Crystal record: CrMnNi4 (Amm2)

CrMnNi4 was derived from CrNi5 (Amm2) by replacing 20% of the Ni by Mn in an ordered pattern.

Structure relaxed by PBEsol in the program VASP. Relaxed separately: the machine-learned potential MACE-MPA-0.

Computing times, on virtual CPUs of a shared AMD EPYC server
Method | k-points | One run
PBEsol (VASP) | 14×9×14 | 3.1 min on 16 CPUs
r2SCAN (VASP) | 14×9×14 | 42 min on 16 CPUs
MACE-MPA-0 | n/a | under 1 s on 1 CPU
One run is the wall time to compute the 6-atom cell from scratch, at fixed geometry with those k-points, plus any analysis of its bands, orbitals and charges, which differs between methods.

The formation energy's elemental references include antiferromagnetic fcc Mn. The spins were started parallel, and another order may lie lower.

data_CrMnNi4
_symmetry_space_group_name_H-M 'Amm2'
_symmetry_Int_Tables_number 38
_cell_length_a 4.012
_cell_length_b 2.446
_cell_length_c 12.902
_cell_angle_alpha 90
_cell_angle_beta 90
_cell_angle_gamma 90
loop_
_atom_site_label
_atom_site_fract_x
_atom_site_fract_y
_atom_site_fract_z
Cr1 0 0 0.0005
Mn1 0 0 0.6674
Ni1 0 0 0.3346
Ni2 0.5 0 0.8925
Ni3 0.5 0 0.5591
Ni4 0.5 0 0.2257

Formation energy (eV/atom): MACE-MPA-0 gives 0.024
Volume per atom (Å³): MACE-MPA-0 gives 11.22
Bulk modulus (GPa): MACE-MPA-0 gives 143

At 0 K, MACE-MPA-0 finds no imaginary vibration in a supercell of 48 atoms. In PBEsol it is unstable against its elements.